Relaxed structures: ZrSnS2Se2

In ZrSnS2Se2, every Zr atom was replaced by Ti or Hf. Each began in the structure of ZrSnS2Se2, and the atoms and the lattice relaxed within its symmetry.

TiSnS2Se2 (Pm), held on the lattice of ZrSnS2Se2, relaxed in PBE+D3(BJ) (VASP):
{"group": "Pm", "cell": {"a": 5.941, "b": 3.697, "c": 6.569, "beta": 91.33}, "sites": [["S", "1a", 0.7626, 0, 0.3226], ["S", "1b", 0.7621, 0.5, 0.8396], ["Se", "1a", 0.253, 0, 0.7052], ["Se", "1b", 0.2471, 0.5, 0.1435], ["Sn", "1b", 0.0207, 0.5, 0.4877], ["Ti", "1a", 0.9545, 0, 0.0014]]}
